Mn2IrCo2PdAl2 (Imma)

This crystal was derived from Mn2IrCo2PdAl2 (P-4m2) by rearranging the Al and Mn atoms into a pattern of space group Imma.

Method
The geometry is from PBEsol (VASP, 500 eV cutoff) under symmetry constraints. Single-point runs followed with r2SCAN (VASP). Values from the machine-learned potential SevenNet-l3i5 follow a separate relaxation.

Computing times, on virtual CPUs of a shared AMD EPYC server
Method | k-points | One run
PBEsol (VASP) | 6×6×6 | not given
r2SCAN (VASP) | 6×6×6 | not given
SevenNet-l3i5 | n/a | under 1 s on 1 CPU
PBEsol+DMFT (w2dynamics) | 6×6×6 | 14 min on 16 CPUs
One run is the wall time to compute the 16-atom cell from scratch, at fixed geometry with those k-points, plus any analysis of its bands, orbitals and charges, which differs between methods. DMFT's k-points and times are for primitive cells, which can have fewer atoms, and one run covers its bands and all the iterations of its loop.

The formation energy's elemental references include antiferromagnetic fcc Mn. The spins were started parallel, and another order may lie lower.

Structure
The crystal is orthorhombic (Imma). Its primitive cell in extended XYZ format, in Å:
16
Lattice="-4.1111 4.1111 0 -4.2159 -4.2159 0 4.1635 0.0524 5.8256" pbc="T T T"
Al 0.026 2.082 4.364
Al -6.245 -0.079 1.462
Al -4.137 2.029 1.462
Al -2.082 -0.026 4.364
Mn -0.026 -2.082 4.39
Mn -2.082 -0.026 1.435
Mn -4.19 -2.134 1.435
Mn 2.082 0.026 4.39
Co -0.03 0.03 0
Co -4.134 -0.082 0
Co -2.108 -2.108 2.913
Co -2.056 2.056 2.913
Pd 0 0 2.913
Pd -4.163 -0.052 2.913
Ir -6.204 1.988 0
Ir -2.07 2.07 0

Properties
Method | Formation energy (eV/atom) | Spin moment per atom (μB) | Volume per atom (Å³) | Bulk modulus (GPa)
PBEsol | −0.394 | 1.13 | 12.62 | n/a
SevenNet-l3i5 | −0.416 | n/a | 13.20 | 173
r2SCAN | n/a | 1.17 | n/a | n/a

It has no band gap in PBEsol, and the states at the Fermi level are mainly Co d and Mn d. Dynamical mean-field theory (PBEsol+DMFT in w2dynamics; U = 7.3 eV and J = 0.88 eV on Co d; U = 6 eV and J = 0.76 eV on Mn d; U = 5.1 eV and J = 0.7 eV on Pd d) describes the paramagnet at 600 K. Such results depend on U and J. The paramagnet is a bad metal, in which d electrons of Mn scatter too strongly to form quasiparticles, so it has no mass enhancement. It has unscreened d moments of up to 3.6 μB.

Stability
At 0 K, SevenNet-l3i5 finds no imaginary vibration in a supercell of 64 atoms. In PBEsol another ordering, of space group P-4m2, lies 34 meV/atom lower.